Magnetic moments of GdRe4Si2 (P42/mnm)

The starting structure is Materials Project mp-1105253.

VASP relaxed the atoms and the lattice in PBE+U, with PBE PAW potentials (Si, Gd, Re), a 520 eV cutoff, Gaussian smearing of 0.1 eV, U = 6 eV on Gd f and 4×4×7 k-points along the computed cell's own vectors. The spins are collinear and spin–orbit coupling is left out, so no moment has an orbital part. An atom's moment is the part within a sphere round it, so the atoms' moments needn't add up to the cell's. In a test, a search of spin orders like the one below ended with antiparallel spins for three in four known antiferromagnets, and with parallel ones for seven in eight ferromagnets.

Computing times, on virtual CPUs of a shared Intel Xeon server
Method | k-points | Work | Runs | Total CPU time
PBE+U (VASP) | 4×4×7 | 1 cell of 14 atoms, relaxed | 6 | 14 h
A total includes any relaxation, mostly from another method's geometry, and further runs for band edges, spin states, other properties or references, whose cells and meshes can differ.

The PBE+U formation energy is against the pure elements, each relaxed by the same method, and has no fitted corrections. In a test on known compounds, such values lay typically 0.05 eV per atom from measured enthalpies, and over 0.18 in one case of ten. It doesn't show whether the crystal is stable against other compounds.

The crystal is tetragonal (P42/mnm). Its 14-atom cell in JSON:
{"lattice_angstrom": [[7.4224, 0.0, 0.0], [0.0, 7.4224, 0.0], [0.0, 0.0, 4.1414]], "species": ["Si", "Si", "Si", "Si", "Gd", "Gd", "Re", "Re", "Re", "Re", "Re", "Re", "Re", "Re"], "fractional": [[0.7094, 0.7094, 0.5], [0.2906, 0.2906, 0.5], [0.2094, 0.7906, 0.0], [0.7906, 0.2094, 0.0], [0.5, 0.5, 0.0], [0.0, 0.0, 0.5], [0.5934, 0.1573, 0.5], [0.4066, 0.8427, 0.5], [0.0934, 0.3427, 0.0], [0.9066, 0.6573, 0.0], [0.1573, 0.5934, 0.5], [0.8427, 0.4066, 0.5], [0.3427, 0.0934, 0.0], [0.6573, 0.9066, 0.0]]}

Spin moments in μB, in the same order of atoms:
PBE+U: 0.00 0.00 0.00 0.00 6.89 6.89 −0.02 −0.02 −0.02 −0.02 −0.02 −0.02 −0.02 −0.02

Property | Method and value
Net spin moment of the 14-atom cell | PBE+U gives 14.18 μB
Formation energy | PBE+U gives −0.443 eV/atom
Volume | PBE+U gives 16.30 Å³ per atom

In PBE+U the state given has parallel spins, and no gap or one of under 0.1 eV. Its spins started with sizes of 7 μB on Gd. The crystal was first relaxed from a start with parallel spins, and two other patterns of signs were then tried at that geometry. The first state is the one given. The nearest other had antiparallel spins that cancel, and lay within 1 meV per atom of Gd of it, above or below. So small a difference leaves the true order open. The relaxation kept the symmetry of the atoms and their starting spins. Any distortions of under 0.02 Å were then averaged out.